Relaxed structures: PdSe2

In PdSe2, one Pd atom in 8 was replaced by Cu, Ag or Au. All runs used one cell of 24 atoms, in which the atoms and the lattice relaxed.

Cu substituting for Pd in PdSe2 (Pa-3), 1 in 8, relaxed in r2SCAN (VASP):
{"group": "R-3", "cell": {"a": 8.819, "c": 21.49}, "sites": [["Cu", "3a", 0, 0, 0], ["Pd", "3b", 0, 0, 0.5], ["Pd", "9d", 0, 0.5, 0.5], ["Pd", "9e", 0, 0.5, 0], ["Se", "6c", 0, 0, 0.1943], ["Se", "6c", 0, 0, 0.3052], ["Se", "18f", 0.0181, 0.7587, 0.0645], ["Se", "18f", 0.0209, 0.761, 0.5652]]}

Ag substituting for Pd in PdSe2 (Pa-3), 1 in 8, relaxed in r2SCAN (VASP):
{"group": "R-3", "cell": {"a": 8.894, "c": 21.639}, "sites": [["Ag", "3a", 0, 0, 0], ["Pd", "3b", 0, 0, 0.5], ["Pd", "9d", 0, 0.5, 0.5], ["Pd", "9e", 0, 0.5, 0], ["Se", "6c", 0, 0, 0.1939], ["Se", "6c", 0, 0, 0.3041], ["Se", "18f", 0.018, 0.2716, 0.0678], ["Se", "18f", 0.0219, 0.2582, 0.5654]]}

Ag substituting for Pd in PdSe2 (Pa-3), 1 in 8, relaxed in PBE (VASP):
{"group": "R-3", "cell": {"a": 8.934, "c": 21.774}, "sites": [["Ag", "3a", 0, 0, 0], ["Pd", "3b", 0, 0, 0.5], ["Pd", "9d", 0, 0.5, 0.5], ["Pd", "9e", 0, 0.5, 0], ["Se", "6c", 0, 0, 0.1933], ["Se", "6c", 0, 0, 0.3051], ["Se", "18f", 0.0162, 0.2705, 0.0675], ["Se", "18f", 0.0196, 0.2572, 0.5651]]}

Au substituting for Pd in PdSe2 (Pa-3), 1 in 8, relaxed in r2SCAN (VASP):
{"group": "R-3", "cell": {"a": 8.878, "c": 21.671}, "sites": [["Au", "3a", 0, 0, 0], ["Pd", "3b", 0, 0, 0.5], ["Pd", "9d", 0, 0.5, 0.5], ["Pd", "9e", 0, 0.5, 0], ["Se", "6c", 0, 0, 0.1944], ["Se", "6c", 0, 0, 0.3045], ["Se", "18f", 0.0184, 0.2688, 0.0672], ["Se", "18f", 0.0206, 0.2586, 0.5652]]}
